Relaxed structures: PbGeO3

A uniaxial stress strained PbGeO3 along [001]. Positive strain is tensile. Indices refer to the conventional cell of the ordered crystal (Pm-3m). The atoms and the rest of the lattice relaxed, so that the only stress is the imposed one.

PbGeO3 (Pm-3m), -2% uniaxial strain along [001], relaxed in PBEsol (ABINIT):
{"group": "P4/mmm", "cell": {"a": 3.867, "c": 3.764}, "sites": [["Ge", "1d", 0.5, 0.5, 0.5], ["O", "1c", 0.5, 0.5, 0], ["O", "2e", 0, 0.5, 0.5], ["Pb", "1a", 0, 0, 0]]}

PbGeO3 (Pm-3m), -1% uniaxial strain along [001], relaxed in PBEsol (ABINIT):
{"group": "P4/mmm", "cell": {"a": 3.854, "c": 3.802}, "sites": [["Ge", "1d", 0.5, 0.5, 0.5], ["O", "1c", 0.5, 0.5, 0], ["O", "2e", 0, 0.5, 0.5], ["Pb", "1a", 0, 0, 0]]}

PbGeO3 (Pm-3m), +1% uniaxial strain along [001], relaxed in PBEsol (ABINIT):
{"group": "P4/mmm", "cell": {"a": 3.83, "c": 3.879}, "sites": [["Ge", "1d", 0.5, 0.5, 0.5], ["O", "1c", 0.5, 0.5, 0], ["O", "2e", 0, 0.5, 0.5], ["Pb", "1a", 0, 0, 0]]}

PbGeO3 (Pm-3m), +2% uniaxial strain along [001], relaxed in PBEsol (ABINIT):
{"group": "P4/mmm", "cell": {"a": 3.819, "c": 3.917}, "sites": [["Ge", "1d", 0.5, 0.5, 0.5], ["O", "1c", 0.5, 0.5, 0], ["O", "2e", 0, 0.5, 0.5], ["Pb", "1a", 0, 0, 0]]}

PbGeO3 (Pm-3m), +2% uniaxial strain along [001], other dimensions held, relaxed in PBEsol (ABINIT):
{"group": "P4/mmm", "cell": {"a": 3.84, "c": 3.917}, "sites": [["Ge", "1d", 0.5, 0.5, 0.5], ["O", "1c", 0.5, 0.5, 0], ["O", "2e", 0, 0.5, 0.5], ["Pb", "1a", 0, 0, 0]]}
